Crystal record: WSbAs (Cm)

WSbAs was derived from WPAs (Cm; itself made from WP2 by substitution) by replacing P by Sb.

Method
The geometry is from r2SCAN (VASP, 450 eV cutoff) under symmetry constraints. Values from PBE (Quantum ESPRESSO) and the machine-learned potential SevenNet-l3i5 follow a separate relaxation.

Computing times, on virtual CPUs of a shared server
Method | k-points | One run
r2SCAN (VASP) | 13×13×6 | not given
r2SCAN (GPAW) | 13×13×6 | 8.5 min on 8 CPUs
PBE (Quantum ESPRESSO) | 13×13×6 | not given
r2SCAN+rVV10 (VASP) | 13×13×6 | not given
SevenNet-l3i5 | n/a | under 1 s on 1 CPU
One run is the wall time to compute the 6-atom cell from scratch, at fixed geometry with those k-points, plus any analysis of its bands, orbitals and charges, which differs between methods.

The density of states is a broadened average over interpolated bands, and can be 20% or more from the value at the Fermi level itself.

Properties
Method | Formation energy (eV/atom) | Volume per atom (Å³) | Bulk modulus (GPa) | Density of states at E_F (states/eV per atom)
r2SCAN | 0.137 | 19.34 | n/a | 0.36
PBE | 0.150 | 19.67 | n/a | 0.44
SevenNet-l3i5 | 0.067 | 19.59 | 100 | n/a

It has no band gap in r2SCAN, and the states at the Fermi level are mainly W d.

Stability
At 0 K, SevenNet-l3i5 finds it unstable, with imaginary vibration in a supercell of 48 atoms (down to 36i cm⁻¹). In r2SCAN it is unstable against its elements.

Structure
The crystal is monoclinic (Cm). Its primitive cell in fractional coordinates:
a, b, c = 5.133, 5.133, 8.011 Å; α, β, γ = 118.11°, 118.11°, 39.43°
Sb 0.1408 0.1408 0.0352
Sb 0.402 0.402 0.607
As 0.8427 0.8427 0.9602
As 0.5953 0.5953 0.3949
W 0.8631 0.8631 0.3025
W 0.1561 0.1561 0.7002